Relaxed structures: Sr3Nb4O12

One point defect at a time was put into Sr3Nb4O12: Sr vacancy; Nb vacancy; Sr-on-Nb antisite. The perfect cell has 38 atoms. Its lattice was held, and the atoms relaxed.

Sr3Nb4O12 (Im-3), relaxed in r2SCAN:
{"group": "Im-3", "cell": {"a": 7.994}, "sites": [["Nb", "8c", 0.25, 0.25, 0.25], ["O", "24g", 0, 0.2459, 0.2661], ["Sr", "6b", 0, 0, 0.5]]}

Sr3Nb4O12 (Im-3), relaxed in PBEsol:
{"group": "Im-3", "cell": {"a": 7.961}, "sites": [["Nb", "8c", 0.25, 0.25, 0.25], ["O", "24g", 0, 0.243, 0.2686], ["Sr", "6b", 0, 0, 0.5]]}

A neutral Sr vacancy in Sr3Nb4O12 (Im-3), 38-atom cell, relaxed in r2SCAN:
{"group": "Pmmm", "cell": {"a": 7.994, "b": 7.994, "c": 7.994}, "sites": [["Nb", "8A", 0.2523, 0.2478, 0.2478], ["O", "4u", 0, 0.2549, 0.2554], ["O", "4v", 0.5, 0.251, 0.2504], ["O", "4w", 0.2511, 0, 0.2661], ["O", "4x", 0.2422, 0.5, 0.2471], ["O", "4y", 0.2505, 0.2665, 0], ["O", "4z", 0.2428, 0.2467, 0.5], ["Sr", "1c", 0, 0, 0.5], ["Sr", "1d", 0.5, 0, 0.5], ["Sr", "1e", 0, 0.5, 0], ["Sr", "1f", 0.5, 0.5, 0], ["Sr", "1g", 0, 0.5, 0.5]]}

A neutral Nb vacancy in Sr3Nb4O12 (Im-3), 38-atom cell, relaxed in r2SCAN:
{"group": "R3", "cell": {"a": 11.305, "c": 13.846}, "sites": [["Nb", "3a", 0, 0, 0.2665], ["Nb", "9b", 0.0137, 0.507, 0.2407], ["Nb", "9b", 0.0204, 0.5119, 0.7472], ["O", "9b", 0.004, 0.7658, 0.4896], ["O", "9b", 0.0142, 0.7348, 0.9881], ["O", "9b", 0.0522, 0.8829, 0.166], ["O", "9b", 0.0737, 0.3925, 0.1754], ["O", "9b", 0.0928, 0.1865, 0.6712], ["O", "9b", 0.0929, 0.4228, 0.6731], ["O", "9b", 0.1663, 0.0501, 0.3278], ["O", "9b", 0.185, 0.0932, 0.8341], ["Sr", "9b", 0.037, 0.5171, 0.4994], ["Sr", "9b", 0.1817, 0.3649, 0.3337]]}

A neutral Nb vacancy in Sr3Nb4O12 (Im-3), 38-atom cell, relaxed in PBEsol:
{"group": "R3", "cell": {"a": 11.259, "c": 13.789}, "sites": [["Nb", "3a", 0, 0, 0.2658], ["Nb", "9b", 0.0124, 0.5066, 0.2415], ["Nb", "9b", 0.0191, 0.5112, 0.7476], ["O", "9b", 0.0043, 0.7663, 0.489], ["O", "9b", 0.0142, 0.7345, 0.9871], ["O", "9b", 0.0514, 0.8827, 0.1661], ["O", "9b", 0.0736, 0.3919, 0.1757], ["O", "9b", 0.0924, 0.1861, 0.672], ["O", "9b", 0.0939, 0.4233, 0.6726], ["O", "9b", 0.1668, 0.0497, 0.3282], ["O", "9b", 0.1842, 0.0926, 0.833], ["Sr", "9b", 0.0375, 0.5171, 0.4997], ["Sr", "9b", 0.1822, 0.3655, 0.3338]]}

A neutral Sr-on-Nb antisite in Sr3Nb4O12 (Im-3), 38-atom cell, relaxed in r2SCAN:
38
Lattice="0 0 -7.9941 0 7.9941 0 7.9941 0 0" pbc="T T T"
O 2.005 5.901 -7.975
Sr 3.885 7.977 -7.94
O 5.857 4.223 -6.647
O 0.304 2.686 -6.205
Sr 6.12 1.965 -6.087
Nb 1.957 5.909 -5.973
O 3.973 6.337 -6.005
O 1.699 7.985 -5.977
Nb 1.987 1.916 -5.938
O 2.398 4.075 -5.936
O 0.046 5.657 -5.879
O 3.842 1.625 -5.85
Nb 5.896 5.92 -5.822
O 6.281 7.72 -5.577
O 1.693 1.894 -3.962
Sr 0.108 3.973 -3.959
O 5.961 5.548 -3.968
O 1.981 6.093 -3.964
Sr 3.923 7.991 -4.012
Sr 7.985 7.96 -3.891
O 6.595 2.078 -3.8
O 3.941 2.055 -2.378
O 5.871 7.928 -2.44
Nb 5.824 2.129 -2.082
O 7.975 5.988 -2.081
O 2.066 0.002 -1.974
O 1.917 4.015 -1.973
Nb 2.021 5.99 -1.997
Nb 1.883 1.987 -1.92
O 3.966 6.017 -1.907
Nb 5.991 6.103 -1.912
O 0.039 2.076 -1.682
O 5.986 4.026 -1.696
O 5.617 1.6 -0.317
O 5.969 6.344 -0.073
O 2.333 2.036 -0.025
Sr 3.932 3.987 -0.038
Sr 7.942 4.175 -0.034

A neutral Sr-on-Nb antisite in Sr3Nb4O12 (Im-3), 38-atom cell, relaxed in PBEsol:
38
Lattice="0 0 -7.9611 0 7.9611 0 7.9611 0 0" pbc="T T T"
O 2.006 5.877 -7.947
Sr 3.88 7.943 -7.908
O 5.81 4.215 -6.65
O 0.283 2.691 -6.152
Sr 6.063 1.993 -6.028
Nb 1.963 5.882 -5.951
O 3.958 6.325 -5.973
O 1.668 7.941 -5.964
Nb 1.97 1.898 -5.944
O 2.395 4.043 -5.932
O 0.041 5.624 -5.871
O 3.817 1.588 -5.771
Nb 5.894 5.912 -5.822
O 6.271 7.713 -5.575
O 5.956 5.546 -3.957
O 1.968 6.058 -3.954
Sr 3.899 7.941 -3.98
O 1.677 1.881 -3.94
Sr 0.119 3.962 -3.946
Sr 7.946 7.925 -3.885
O 6.601 2.074 -3.774
O 3.926 2.041 -2.353
O 5.851 7.909 -2.426
Nb 5.818 2.101 -2.058
O 7.947 5.964 -2.064
O 1.911 3.993 -1.967
Nb 2.003 5.969 -1.986
O 2.055 7.959 -1.968
Nb 1.879 1.979 -1.934
O 3.953 5.992 -1.912
Nb 5.962 6.068 -1.914
O 0.033 2.064 -1.652
O 5.96 4.011 -1.691
O 5.592 1.595 -0.286
Sr 3.909 3.972 -0.071
O 5.944 6.329 -0.069
O 2.329 2.015 -0.014
Sr 7.906 4.149 -0.031
